Relaxed structures: Co4SiGe

In Co4SiGe, every Co atom was replaced by Ni, Ru or Ir. Each began in the structure of Co4SiGe, and the atoms and the lattice relaxed within its symmetry.

Co4SiGe (Pmn21), spin-polarized, relaxed in r2SCAN:
{"group": "Pmn2_1", "cell": {"a": 3.754, "b": 4.935, "c": 7.059}, "sites": [["Co", "2a", 0, 0.2915, 0.7231], ["Co", "2a", 0, 0.4284, 0.0621], ["Co", "2a", 0, 0.7816, 0.7795], ["Co", "2a", 0, 0.9163, 0.4364], ["Ge", "2a", 0, 0.953, 0.1043], ["Si", "2a", 0, 0.4542, 0.3946]]}

Co4SiGe (Pmn21), spin-polarized, relaxed in r2SCAN+rVV10:
{"group": "Pmn2_1", "cell": {"a": 3.746, "b": 4.914, "c": 7.043}, "sites": [["Co", "2a", 0, 0.2914, 0.7236], ["Co", "2a", 0, 0.4284, 0.0623], ["Co", "2a", 0, 0.782, 0.779], ["Co", "2a", 0, 0.9168, 0.4362], ["Ge", "2a", 0, 0.9521, 0.1041], ["Si", "2a", 0, 0.4531, 0.3949]]}

Ni4SiGe (Pmn21), relaxed in r2SCAN:
{"group": "Pmn2_1", "cell": {"a": 3.727, "b": 5.064, "c": 7.08}, "sites": [["Ge", "2a", 0, 0.9648, 0.114], ["Ni", "2a", 0, 0.3, 0.7058], ["Ni", "2a", 0, 0.4265, 0.0595], ["Ni", "2a", 0, 0.7867, 0.7966], ["Ni", "2a", 0, 0.9086, 0.4392], ["Si", "2a", 0, 0.4628, 0.3849]]}

Ni4SiGe (Pmn21), relaxed in r2SCAN+rVV10:
{"group": "Pmn2_1", "cell": {"a": 3.727, "b": 5.017, "c": 7.072}, "sites": [["Ge", "2a", 0, 0.9625, 0.1132], ["Ni", "2a", 0, 0.2998, 0.7077], ["Ni", "2a", 0, 0.4279, 0.0596], ["Ni", "2a", 0, 0.7879, 0.7946], ["Ni", "2a", 0, 0.9104, 0.4391], ["Si", "2a", 0, 0.46, 0.3857]]}

Ni4SiGe (Pmn21), relaxed in HSE06:
{"group": "Pmn2_1", "cell": {"a": 3.691, "b": 5.153, "c": 7.029}, "sites": [["Ge", "2a", 0, 0.9711, 0.1159], ["Ni", "2a", 0, 0.2999, 0.6985], ["Ni", "2a", 0, 0.4221, 0.06], ["Ni", "2a", 0, 0.7861, 0.8037], ["Ni", "2a", 0, 0.9014, 0.4387], ["Si", "2a", 0, 0.468, 0.3832]]}

Ru4SiGe (Pmn21), relaxed in r2SCAN:
{"group": "Pmn2_1", "cell": {"a": 4.05, "b": 5.314, "c": 7.455}, "sites": [["Ge", "2a", 0, 0.9497, 0.0983], ["Ru", "2a", 0, 0.2667, 0.7142], ["Ru", "2a", 0, 0.42, 0.0643], ["Ru", "2a", 0, 0.7611, 0.7865], ["Ru", "2a", 0, 0.9122, 0.4347], ["Si", "2a", 0, 0.4507, 0.4022]]}

Ru4SiGe (Pmn21), relaxed in r2SCAN+rVV10:
{"group": "Pmn2_1", "cell": {"a": 4.041, "b": 5.294, "c": 7.441}, "sites": [["Ge", "2a", 0, 0.9491, 0.0984], ["Ru", "2a", 0, 0.2672, 0.7145], ["Ru", "2a", 0, 0.4202, 0.0642], ["Ru", "2a", 0, 0.7618, 0.7861], ["Ru", "2a", 0, 0.9126, 0.4347], ["Si", "2a", 0, 0.4497, 0.402]]}

Ru4SiGe (Pmn21), relaxed in HSE06:
{"group": "Pmn2_1", "cell": {"a": 4.036, "b": 5.278, "c": 7.411}, "sites": [["Ge", "2a", 0, 0.9478, 0.0967], ["Ru", "2a", 0, 0.2654, 0.7157], ["Ru", "2a", 0, 0.4198, 0.0642], ["Ru", "2a", 0, 0.7598, 0.7849], ["Ru", "2a", 0, 0.9128, 0.4343], ["Si", "2a", 0, 0.449, 0.4042]]}

Ir4SiGe (Pmn21), relaxed in PBEsol:
{"group": "Pmn2_1", "cell": {"a": 4.023, "b": 5.313, "c": 7.707}, "sites": [["Ge", "2a", 0, 0.953, 0.1006], ["Ir", "2a", 0, 0.2807, 0.7042], ["Ir", "2a", 0, 0.4171, 0.0737], ["Ir", "2a", 0, 0.7732, 0.7959], ["Ir", "2a", 0, 0.9021, 0.4264], ["Si", "2a", 0, 0.4505, 0.3991]]}

Ir4SiGe (Pmn21), relaxed in r2SCAN+rVV10:
{"group": "Pmn2_1", "cell": {"a": 4.015, "b": 5.326, "c": 7.708}, "sites": [["Ge", "2a", 0, 0.9553, 0.1011], ["Ir", "2a", 0, 0.2805, 0.7028], ["Ir", "2a", 0, 0.4171, 0.0738], ["Ir", "2a", 0, 0.7726, 0.7973], ["Ir", "2a", 0, 0.9028, 0.4263], ["Si", "2a", 0, 0.4537, 0.3987]]}

Ir4SiGe (Pmn21), relaxed in HSE06:
{"group": "Pmn2_1", "cell": {"a": 4.002, "b": 5.315, "c": 7.717}, "sites": [["Ge", "2a", 0, 0.9557, 0.1012], ["Ir", "2a", 0, 0.2805, 0.7032], ["Ir", "2a", 0, 0.4193, 0.0731], ["Ir", "2a", 0, 0.7724, 0.7968], ["Ir", "2a", 0, 0.9044, 0.4267], ["Si", "2a", 0, 0.4543, 0.3989]]}

Ir4SiGe (Pmn21), held on the lattice of Co4SiGe, relaxed in r2SCAN:
{"group": "Pmn2_1", "cell": {"a": 3.754, "b": 4.934, "c": 7.059}, "sites": [["Ge", "2a", 0, 0.9473, 0.1019], ["Ir", "2a", 0, 0.2865, 0.7097], ["Ir", "2a", 0, 0.4204, 0.0697], ["Ir", "2a", 0, 0.7817, 0.7906], ["Ir", "2a", 0, 0.9084, 0.4301], ["Si", "2a", 0, 0.4429, 0.398]]}

Ir4SiGe (Pmn21), held on the lattice of Co4SiGe, relaxed in PBEsol:
{"group": "Pmn2_1", "cell": {"a": 3.712, "b": 4.886, "c": 7.057}, "sites": [["Ge", "2a", 0, 0.945, 0.1018], ["Ir", "2a", 0, 0.2874, 0.7112], ["Ir", "2a", 0, 0.4205, 0.0694], ["Ir", "2a", 0, 0.7828, 0.7893], ["Ir", "2a", 0, 0.9084, 0.4303], ["Si", "2a", 0, 0.4402, 0.398]]}

Ir4SiGe (Pmn21), held on the lattice of Co4SiGe, relaxed in r2SCAN+rVV10:
{"group": "Pmn2_1", "cell": {"a": 3.746, "b": 4.914, "c": 7.042}, "sites": [["Ge", "2a", 0, 0.9467, 0.1018], ["Ir", "2a", 0, 0.2866, 0.71], ["Ir", "2a", 0, 0.4205, 0.0697], ["Ir", "2a", 0, 0.782, 0.7903], ["Ir", "2a", 0, 0.9085, 0.4302], ["Si", "2a", 0, 0.4422, 0.398]]}

Ir4SiGe (Pmn21), held on the lattice of Co4SiGe, relaxed in HSE06:
{"group": "Pmn2_1", "cell": {"a": 3.735, "b": 5.134, "c": 7.268}, "sites": [["Ge", "2a", 0, 0.9528, 0.1033], ["Ir", "2a", 0, 0.2868, 0.7087], ["Ir", "2a", 0, 0.4208, 0.0692], ["Ir", "2a", 0, 0.7803, 0.7921], ["Ir", "2a", 0, 0.9082, 0.4301], ["Si", "2a", 0, 0.4508, 0.3966]]}
